Relaxed structures: HfSnO4

Biaxial strain was applied to HfSnO4 in the (001) plane. Positive strain is tensile. Indices refer to the conventional cell of the ordered crystal (Cmmm). On the tetragonal axes of the simpler crystal in which Sn and Hf aren't told apart, (001) is of the type {001}. The atoms and the rest of the lattice relaxed, so that the only stress is the imposed one.

HfSnO4 (Cmmm), -0.75% biaxial strain in the (001) plane, relaxed in PBEsol (VASP):
{"group": "Cmmm", "cell": {"a": 6.723, "b": 6.774, "c": 3.211}, "sites": [["Hf", "2a", 0, 0, 0], ["O", "4h", 0.1939, 0, 0.5], ["O", "4i", 0, 0.305, 0], ["Sn", "2c", 0, 0.5, 0.5]]}

HfSnO4 (Cmmm), -1.5% biaxial strain in the (001) plane, relaxed in PBEsol (VASP):
{"group": "Cmmm", "cell": {"a": 6.672, "b": 6.722, "c": 3.228}, "sites": [["Hf", "2a", 0, 0, 0], ["O", "4h", 0.1936, 0, 0.5], ["O", "4i", 0, 0.3054, 0], ["Sn", "2c", 0, 0.5, 0.5]]}

HfSnO4 (Cmmm), -2.25% biaxial strain in the (001) plane, relaxed in PBEsol (VASP):
{"group": "Cmmm", "cell": {"a": 6.621, "b": 6.671, "c": 3.246}, "sites": [["Hf", "2a", 0, 0, 0], ["O", "4h", 0.1933, 0, 0.5], ["O", "4i", 0, 0.3059, 0], ["Sn", "2c", 0, 0.5, 0.5]]}

HfSnO4 (Cmmm), -2.25% biaxial strain in the (001) plane, other dimensions held, relaxed in PBEsol (VASP):
{"group": "Cmmm", "cell": {"a": 6.621, "b": 6.671, "c": 3.195}, "sites": [["Hf", "2a", 0, 0, 0], ["O", "4h", 0.1944, 0, 0.5], ["O", "4i", 0, 0.3052, 0], ["Sn", "2c", 0, 0.5, 0.5]]}
